Tetragonal InGa2Te4 from first principles

The starting structure is a calculated one from the Alexandria database (agm005989157).

How was it computed?
Our DFT code relaxed the cell in r2SCAN, with our DFT code's soft PAW datasets, plane waves to 500 eV, Gaussian smearing of 0.1 eV. A copy was also relaxed with PBEsol (our DFT code) and the machine-learned potential PET-OMAD-S.

Computing times, on virtual CPUs of a shared AMD EPYC server
Method | k-points | One run
r2SCAN (our DFT code) | 8×8×8 | 2.2 min on 1 CPU
r2SCAN (VASP) | 8×8×8 | not given
PBEsol (our DFT code) | 8×8×8 | 1.7 min on 1 CPU
r2SCAN-L (VASP) | 8×8×8 | not given
r2SCAN+SOC (our DFT code) | 8×8×8 | 94 s on 4 CPUs
HSE06 (our DFT code) | 8×8×8 | 93 s on 16 CPUs
PET-OMAD-S | n/a | under 1 s on 1 CPU
One run is the wall time to compute the 7-atom cell from scratch, at fixed geometry with those k-points, plus any analysis of its bands, orbitals and charges, which differs between methods.

The density of states is a broadened average over interpolated bands, and can be 20% or more from the value at the Fermi level itself.

What does the calculation predict?
Method | Formation energy (eV/atom) | Volume per atom (Å³) | Density of states at E_F (states/eV per atom) | Highest phonon at Γ (cm⁻¹)
r2SCAN | −0.329 | 34.07 | 0.34 | n/a
PBEsol | −0.205 | 31.73 | 0.51 | 182
PET-OMAD-S | −0.201 | 32.19 | n/a | 188

It has no band gap in r2SCAN, and the states at the Fermi level are mainly Te p and Ga s. It has none in HSE06 either.

What is known of its stability?
At 0 K, PBEsol finds it unstable against strain.

Where are the atoms?
data_InGa2Te4
_symmetry_space_group_name_H-M 'I-42m'
_symmetry_Int_Tables_number 121
_cell_length_a 6.377
_cell_length_b 6.377
_cell_length_c 11.732
_cell_angle_alpha 90
_cell_angle_beta 90
_cell_angle_gamma 90
loop_
_atom_site_label
_atom_site_fract_x
_atom_site_fract_y
_atom_site_fract_z
Ga1 0 0.5 0.25
In1 0 0 0
Te1 0.2699 0.2699 0.1219